Relaxed structures: ZrInTe

Films of ZrInTe with (100) faces were cut to different thicknesses. Each has the bulk's composition, and bare surfaces. Indices refer to the conventional cell of the ordered crystal (I4/mmm). The in-plane lattice was held at the bulk's, and all atoms relaxed.

ZrInTe (I4/mmm), relaxed in PBEsol:
{"group": "I4/mmm", "cell": {"a": 4.006, "c": 17.396}, "sites": [["In", "4c", 0, 0.5, 0], ["Te", "4e", 0, 0, 0.3094], ["Zr", "4e", 0, 0, 0.1335]]}

The (100) surface of ZrInTe (I4/mmm), 4.0 Å film, relaxed in r2SCAN:
12
Lattice="17.6806 0 0 0 4.0528 0 0 0 15.0034" pbc="T T F"
Te 4.009 2.026 5.74
Te 13.672 2.026 5.74
In 0 0 5.76
In 8.84 0 7.121
Zr 2.678 0 7.302
Zr 15.003 0 7.302
Zr 6.163 2.026 7.702
Zr 11.518 2.026 7.702
In 0 2.026 7.883
In 8.84 2.026 9.243
Te 4.831 0 9.263
Te 12.849 0 9.263

The (100) surface of ZrInTe (I4/mmm), 4.0 Å film, relaxed in PBEsol:
12
Lattice="17.3957 0 0 0 4.0064 0 0 0 15.0034" pbc="T T F"
In 0 0 5.776
Te 3.877 2.003 5.76
Te 13.518 2.003 5.76
In 8.698 0 7.062
Zr 2.644 0 7.388
Zr 14.751 0 7.388
Zr 6.053 2.003 7.616
Zr 11.342 2.003 7.616
In 0 2.003 7.942
Te 4.821 0 9.244
Te 12.575 0 9.244
In 8.698 2.003 9.228

The (100) surface of ZrInTe (I4/mmm), 6.0 Å film, relaxed in r2SCAN:
18
Lattice="17.6806 0 0 0 4.0528 0 0 0 17.0068" pbc="T T F"
In 8.84 0 6.071
In 0 0 6.31
Te 3.526 2.026 6.441
Te 14.155 2.026 6.441
Zr 6.609 2.026 6.687
Zr 11.071 2.026 6.687
Zr 2.734 0 8.503
Te 5.683 0 8.503
Te 11.997 0 8.503
Zr 14.947 0 8.503
In 0 2.026 8.503
In 8.84 2.026 8.503
Zr 6.609 2.026 10.319
Zr 11.071 2.026 10.319
Te 3.526 2.026 10.566
Te 14.155 2.026 10.566
In 0 0 10.697
In 8.84 0 10.936

The (100) surface of ZrInTe (I4/mmm), 6.0 Å film, relaxed in PBEsol:
18
Lattice="17.3957 0 0 0 4.0064 0 0 0 17.0068" pbc="T T F"
In 8.698 0 6.109
In 0 0 6.262
Te 3.407 2.003 6.481
Te 13.989 2.003 6.481
Zr 6.447 2.003 6.712
Zr 10.949 2.003 6.712
Zr 2.568 0 8.503
Te 5.512 0 8.503
Te 11.884 0 8.503
Zr 14.828 0 8.503
In 0 2.003 8.503
In 8.698 2.003 8.503
Zr 6.447 2.003 10.295
Zr 10.949 2.003 10.295
Te 3.407 2.003 10.525
Te 13.989 2.003 10.525
In 0 0 10.745
In 8.698 0 10.897

The (100) surface of ZrInTe (I4/mmm), 8.0 Å film, relaxed in r2SCAN:
24
Lattice="17.6806 0 0 0 4.0528 0 0 0 19.0102" pbc="T T F"
In 0 0 5.305
Te 3.789 2.026 6.183
Te 13.892 2.026 6.183
In 8.84 0 6.565
Zr 6.664 2.026 7.111
Zr 11.017 2.026 7.111
In 0 2.026 7.684
Zr 2.598 0 8.082
Zr 15.082 0 8.082
Te 5.57 0 8.832
Te 12.111 0 8.832
In 8.84 2.026 9.18
In 0 0 9.83
Te 3.27 2.026 10.178
Te 14.41 2.026 10.178
Zr 6.242 2.026 10.928
Zr 11.439 2.026 10.928
In 8.84 0 11.326
Zr 2.176 0 11.899
Zr 15.504 0 11.899
In 0 2.026 12.445
Te 5.051 0 12.827
Te 12.629 0 12.827
In 8.84 2.026 13.705

The (100) surface of ZrInTe (I4/mmm), 8.0 Å film, relaxed in PBEsol:
24
Lattice="17.3957 0 0 0 4.0064 0 0 0 19.0102" pbc="T T F"
In 0 0 5.531
Te 3.627 2.003 6.235
Te 13.768 2.003 6.235
In 8.698 0 6.54
Zr 6.487 2.003 7.056
Zr 10.909 2.003 7.056
In 0 2.003 7.857
Zr 2.512 0 8.156
Zr 14.884 0 8.156
Te 5.468 0 8.807
Te 11.928 0 8.807
In 8.698 2.003 9.031
In 0 0 9.979
Te 3.23 2.003 10.203
Te 14.165 2.003 10.203
Zr 6.186 2.003 10.855
Zr 11.21 2.003 10.855
In 8.698 0 11.153
Zr 2.211 0 11.954
Zr 15.184 0 11.954
In 0 2.003 12.47
Te 5.07 0 12.775
Te 12.325 0 12.775
In 8.698 2.003 13.479
